Monoclinic GdBi3Fe4O12 from first principles

The starting structure is Materials Project mp-1225148.

VASP relaxed the atoms and the lattice in PBE+U, with PBE PAW potentials (O, Fe_pv, Gd, Bi), a 520 eV cutoff, Gaussian smearing of 0.05 eV, U = 5.3 eV on Fe d, U = 6 eV on Gd f and 4×3×4 k-points along the computed cell's own vectors. The spins are collinear and spin–orbit coupling is left out, so no moment has an orbital part. An atom's moment is the part within a sphere round it, so the atoms' moments needn't add up to the cell's. In a test, such moments on V to Ni lay typically 0.2 to 0.4 μB from measured ordered moments. In a test, a search of spin orders like the one below ended with antiparallel spins for three in four known antiferromagnets, and with parallel ones for seven in eight ferromagnets.

Computing times, on virtual CPUs of a shared Intel Xeon server
Method | k-points | Work | Runs | Total CPU time
PBE+U (VASP) | 4×3×4 | 1 cell of 20 atoms, relaxed | 6 | 5.3 h
A total includes any relaxation, mostly from another method's geometry, and further runs for band edges, spin states, other properties or references, whose cells and meshes can differ.

The PBE+U formation energy is against the pure elements, each relaxed by the same method but with no U on Fe. It includes the fitted corrections of Wang et al. (2021) that the Materials Project uses: −0.687 eV for each O and −2.256 eV for each Fe. In a test on known compounds, such values lay typically 0.05 eV per atom from measured enthalpies, and over 0.18 in one case of ten. It doesn't show whether the crystal is stable against other compounds.

Net spin moment of the 20-atom cell: PBE+U gives 7.00 μB
Formation energy: PBE+U gives −1.961 eV/atom
Volume: PBE+U gives 12.21 Å³ per atom

In PBE+U the state given has antiparallel spins that don't cancel, and a gap at the computed k-points. Its spins started with sizes of 5 μB on Fe and 7 μB on Gd. The crystal was first relaxed from a start with parallel spins, and two other patterns of signs were then tried at that geometry. The lower lay 134 meV per atom of Fe or Gd below the first state, so it was relaxed in its turn and is the one given. The first had parallel spins, with a net moment of 27.00 μB for this cell. An order that wasn't tried may lie lower. The relaxation kept the symmetry of the atoms and their starting spins. Any distortions of under 0.02 Å were then averaged out.

The crystal is monoclinic (Pm). Its 20-atom cell in JSON:
{"lattice_angstrom": [[5.4608, 0.0, 0.004], [0.0, 7.8363, 0.0], [-0.0123, 0.0, 5.7083]], "species": ["O", "O", "O", "O", "O", "O", "O", "O", "O", "O", "O", "O", "Fe", "Fe", "Fe", "Fe", "Gd", "Bi", "Bi", "Bi"], "fractional": [[0.5968, 0.5, 0.0365], [0.8967, 0.5, 0.5279], [0.4019, 0.0, 0.9707], [0.0958, 0.0, 0.4705], [0.6945, 0.7952, 0.3019], [0.8072, 0.2047, 0.8039], [0.307, 0.3016, 0.6963], [0.2037, 0.696, 0.2061], [0.307, 0.6984, 0.6963], [0.2037, 0.304, 0.2061], [0.6945, 0.2048, 0.3019], [0.8072, 0.7953, 0.8039], [0.9999, 0.2525, 0.5007], [0.4984, 0.749, 0.9966], [0.9999, 0.7475, 0.5007], [0.4984, 0.251, 0.9966], [0.4837, 0.5, 0.4376], [0.0091, 0.5, 0.9447], [0.5082, 0.0, 0.5483], [0.9863, 0.0, 0.0528]]}

Spin moments in μB, in the same order of atoms:
PBE+U: −0.01 −0.01 0.00 0.00 −0.01 0.00 −0.01 0.00 −0.01 −0.01 0.00 0.00 4.23 4.22 −4.22 −4.22 6.84 0.00 0.00 0.00